Relaxed structures: Ge3SiO8

A uniaxial stress strained Ge3SiO8 along [100]. Positive strain is tensile. Indices refer to the conventional cell of the ordered crystal (C2). On the tetragonal axes of the simpler crystal in which Si and Ge aren't told apart, [100] is of the type <110>. The atoms and the rest of the lattice relaxed, so that the only stress is the imposed one.

Ge3SiO8 (C2), +1% uniaxial strain along [100], relaxed in PBE (VASP):
{"group": "C2", "cell": {"a": 7.276, "b": 7.179, "c": 7.192, "beta": 90.11}, "sites": [["Ge", "2b", 0, 0.6875, 0.5], ["Ge", "4c", 0.1879, 0.0008, 0.2457], ["O", "4c", 0.0365, 0.8142, 0.2931], ["O", "4c", 0.0487, 0.1911, 0.1844], ["O", "4c", 0.1745, 0.4489, 0.9473], ["O", "4c", 0.1926, 0.5437, 0.5449], ["Si", "2a", 0, 0.3151, 0]]}

Ge3SiO8 (C2), +2% uniaxial strain along [100], relaxed in PBE (VASP):
{"group": "C2", "cell": {"a": 7.348, "b": 7.156, "c": 7.182, "beta": 90.12}, "sites": [["Ge", "2b", 0, 0.6874, 0.5], ["Ge", "4c", 0.1895, 0.0008, 0.2458], ["O", "4c", 0.0383, 0.8145, 0.2932], ["O", "4c", 0.0506, 0.1907, 0.1841], ["O", "4c", 0.1727, 0.4488, 0.9463], ["O", "4c", 0.1912, 0.544, 0.545], ["Si", "2a", 0, 0.3149, 0]]}

Ge3SiO8 (C2), +3% uniaxial strain along [100], relaxed in PBE (VASP):
{"group": "C2", "cell": {"a": 7.42, "b": 7.138, "c": 7.172, "beta": 90.13}, "sites": [["Ge", "2b", 0, 0.6874, 0.5], ["Ge", "4c", 0.1909, 0.0007, 0.246], ["O", "4c", 0.0402, 0.8149, 0.2934], ["O", "4c", 0.0525, 0.1903, 0.1837], ["O", "4c", 0.1709, 0.4486, 0.9451], ["O", "4c", 0.19, 0.5445, 0.5452], ["Si", "2a", 0, 0.3147, 0]]}

Ge3SiO8 (C2), +3% uniaxial strain along [100], other dimensions held, relaxed in PBE (VASP):
{"group": "C2", "cell": {"a": 7.42, "b": 7.195, "c": 7.202, "beta": 90.09}, "sites": [["Ge", "2b", 0, 0.6897, 0.5], ["Ge", "4c", 0.1921, 0.0007, 0.2461], ["O", "4c", 0.0415, 0.8167, 0.2948], ["O", "4c", 0.0543, 0.1887, 0.1822], ["O", "4c", 0.17, 0.4458, 0.9436], ["O", "4c", 0.1892, 0.5471, 0.5464], ["Si", "2a", 0, 0.3123, 0]]}
